LaY2Ti (P4mm)

LaY2Ti was built from LaY2Sc (Pmm2) by replacing Sc by Ti.

Method
We optimised the atoms and lattice with plane-wave PBEsol in our DFT code, keeping the symmetry. For comparison we relaxed it with the machine-learned potential PET-MAD-S 1.6.

Computing times, on virtual CPUs of a shared AMD EPYC server
Method | k-points | One run
PBEsol (our DFT code) | 10×8×5 | 48 s on 1 CPU
r2SCAN (our DFT code) | 10×8×5 | 81 s on 1 CPU
r2SCAN-L (VASP) | 10×8×5 | not given
HSE06 (our DFT code) | 8×7×4 | 97 s on 2 CPUs
PET-MAD-S 1.6 | n/a | under 1 s on 1 CPU
PBEsol+DMFT (w2dynamics) | 10×10×4 | not given
One run is the wall time to compute the 4-atom cell from scratch, at fixed geometry with those k-points, plus any analysis of its bands, orbitals and charges, which differs between methods. DMFT's k-points and times are for primitive cells, which can have fewer atoms, and one run covers its bands and all the iterations of its loop.

The cell's proportions changed by 82% as it relaxed. A machine-learned potential finds that this structure, once disturbed, distorts and gains at least 27 meV per atom. The plasma energy is the unscreened one, from the bands' slopes on the Fermi surface, which was sampled on a fine grid of its own, and not on the k-mesh. It is not the plasmon's energy, which is shifted by transitions between bands. Among metals that have been measured, Drude fits to optical data mostly come within 10% of such values for simple and noble metals. They are up to about 40% lower for transition metals and their compounds, and lower still for strongly correlated ones. The mean over directions is a root mean square, and can be far from the value in any one direction: here the values in the basal plane and along c differ by a factor of up to 1.9. The product ρλ of resistivity and mean free path follows from the Fermi surface alone, which was sampled on a fine grid of its own, and not on the k-mesh. It assumes one mean free path λ for all electrons, and gives neither ρ nor λ by itself. The smaller it is, the less resistivity a thin film's or wire's surfaces add. As a guide to real films it is rough: among metals that have been measured, fits to resistivity against thickness match it for some, and are larger for most, at times tenfold. The mean over directions is a harmonic one, and can be far from the value in any one direction: here the values in the basal plane and along c differ by a factor of up to 3.3.

Structure
The crystal is tetragonal (P4mm). Its primitive cell in extended XYZ format, in Å:
4
Lattice="3.4417 0 0 0 3.4417 0 0 0 9.2917" pbc="T T T"
Ti 1.721 1.721 2.271
Y 0 0 4.283
Y 1.721 1.721 6.91
La 0 0 0.171

Properties
Property | PBEsol | PET-MAD-S 1.6
Formation energy (eV/atom) | 0.191 | 0.221
Volume per atom (Å³) | 27.52 | 29.57
Drude plasma energy (mean over directions), in eV | 3.27 | n/a
Resistivity times mean free path, ρλ (mean over directions), in 10⁻¹⁶ Ω m² | 13.8 | n/a

It has no band gap in PBEsol, and the states at the Fermi level are mainly Y d and Ti d. It has none in HSE06 either. Dynamical mean-field theory (PBEsol+DMFT in w2dynamics; U = 3.7 eV and J = 0.57 eV on Ti d; no 4f states) describes the paramagnet at 600 K. Such results depend on U and J. The paramagnet is a Fermi liquid. It has a mass enhancement of 1.1 and no large unscreened d moment.

Stability
At 0 K, PBEsol finds no imaginary vibration at the zone centre, though PET-MAD-S 1.6 finds it unstable, with imaginary vibration in a supercell of 64 atoms (down to 91i cm⁻¹). In PBEsol it is unstable against its elements.